Relaxed structures: CuAlSSe

One point defect at a time was put into strained CuAlSSe: S vacancy; Se-on-S antisite; S-on-Se antisite. The perfect cell has 36 atoms. Its lattice was held, and the atoms relaxed.

CuAlSSe (Cm), under -2.25% of biaxial strain in the (11-20) plane (on the ordered crystal's own axes), relaxed in PBE:
{"group": "Cm", "cell": {"a": 6.573, "b": 3.936, "c": 6.65, "beta": 109.24}, "sites": [["Al", "2a", 0.0159, 0, 0.0449], ["Cu", "2a", 0.4843, 0, 0.441], ["S", "2a", 0.1285, 0, 0.3928], ["Se", "2a", 0.1213, 0.5, 0.8713]]}

A neutral S vacancy in CuAlSSe (Cm), under -2.25% of biaxial strain in the (11-20) plane (on the ordered crystal's own axes), 36-atom cell, relaxed in PBE:
35
Lattice="5.5667 3.1033 5.9037 5.5667 3.1033 -5.9037 -8.8159 6.2053 0" pbc="T T T"
Se 4.466 3.815 -3.936
Al -1.901 6.301 -3.936
S 0.166 7.022 -3.936
Cu -0.255 9.278 -3.936
S 1.31 3.824 -2.065
Al -0.783 3.163 -1.982
Cu 7.401 6.08 -1.957
Se -3.321 6.969 -2
Cu 0.8 6.093 -1.928
Se 3.373 6.956 -1.94
Al -2.979 9.422 -1.933
S -0.891 10.073 -1.835
S -6.458 6.97 -0.133
Cu 1.834 2.976 -0.01
Se -2.193 3.852 -0.028
Al -8.546 6.319 -0.035
Al -1.96 6.311 0.022
Al 4.784 6.266 0.014
S 0.075 7.14 0.028
Cu 6.366 9.196 -0.04
Se 2.245 10.072 0.032
Se 4.523 3.831 0.075
S 6.877 6.927 0.097
Cu -0.463 9.464 0.573
Al -0.857 3.181 1.968
S 1.215 3.898 1.968
Cu 7.591 5.465 1.968
Cu 0.67 6.101 1.968
Se 3.381 6.952 1.968
Se -3.293 7.062 1.968
Al -2.556 9.544 1.968
Cu -0.463 9.464 3.363
Se 4.523 3.831 3.861
Al -1.96 6.311 3.914
S 0.075 7.14 3.908

A neutral Se-on-S antisite in CuAlSSe (Cm), under -2.25% of biaxial strain in the (11-20) plane (on the ordered crystal's own axes), 36-atom cell, relaxed in PBE:
36
Lattice="5.5667 3.1033 5.9037 5.5667 3.1033 -5.9037 -8.8159 6.2053 0" pbc="T T T"
Se 4.441 3.869 -3.936
Al -1.906 6.302 -3.936
S 0.163 6.999 -3.936
Cu -0.288 9.199 -3.936
Al -0.834 3.2 -1.965
Cu 0.809 6.113 -1.978
Cu 7.46 6.118 -1.97
Se -3.279 6.956 -1.958
Se 3.357 6.961 -1.973
Al -2.998 9.405 -1.968
S -0.933 10.115 -1.994
S 1.231 3.907 -1.949
Cu -0.22 9.166 -0.11
Cu 1.893 3.015 0.002
Se -2.209 3.857 0.005
Se 4.423 3.856 -0.011
Al -8.565 6.302 0
Al -1.899 6.305 0.005
Al 4.732 6.304 -0.003
S -6.499 7.012 0.026
S 0.179 6.973 -0.001
S 6.797 7.01 -0.019
Cu 6.376 9.216 0.01
Se 2.288 10.059 -0.01
Al -0.82 3.209 1.968
S 1.251 3.9 1.968
Cu 0.827 6.109 1.968
Cu 7.452 6.233 1.968
Se -3.298 6.94 1.968
Se 3.358 6.96 1.968
Al -3.037 9.389 1.968
Se -0.854 10.12 1.968
Se 4.423 3.856 3.946
Al -1.899 6.305 3.931
S 0.179 6.973 3.937
Cu -0.22 9.166 4.046

A neutral S-on-Se antisite in CuAlSSe (Cm), under -2.25% of biaxial strain in the (11-20) plane (on the ordered crystal's own axes), 36-atom cell, relaxed in PBE:
36
Lattice="5.5667 3.1033 5.9037 5.5667 3.1033 -5.9037 -8.8159 6.2053 0" pbc="T T T"
Se 4.458 3.844 -3.93
Al -1.932 6.326 -3.876
S 0.148 6.997 -3.936
Cu -0.273 9.213 -3.932
Al -0.826 3.199 -1.968
S 1.246 3.899 -1.968
Cu 0.787 6.108 -1.968
Cu 7.453 6.111 -1.968
S -3.173 7 -1.968
Se 3.362 6.964 -1.968
Al -2.978 9.341 -1.968
S -0.928 10.103 -1.968
Al -1.932 6.326 -0.06
Cu 1.884 3.006 0
Se 4.458 3.844 -0.006
Se -2.211 3.868 -0.008
Al -8.544 6.303 0
Al 4.744 6.304 0
S -6.471 7.004 -0.001
S 0.148 6.997 0
S 6.814 7.003 0
Cu -0.273 9.213 -0.004
Cu 6.37 9.214 0.002
Se 2.284 10.063 0.017
Al -0.822 3.201 1.968
S 1.248 3.9 1.967
Cu 0.804 6.111 1.966
Cu 7.45 6.109 1.968
Se -3.283 6.959 1.951
Se 3.356 6.972 1.976
Al -2.978 9.406 1.967
S -0.904 10.107 1.968
Se 4.45 3.852 3.936
Al -1.898 6.309 3.936
S 0.175 7.008 3.936
Cu -0.333 9.194 3.936
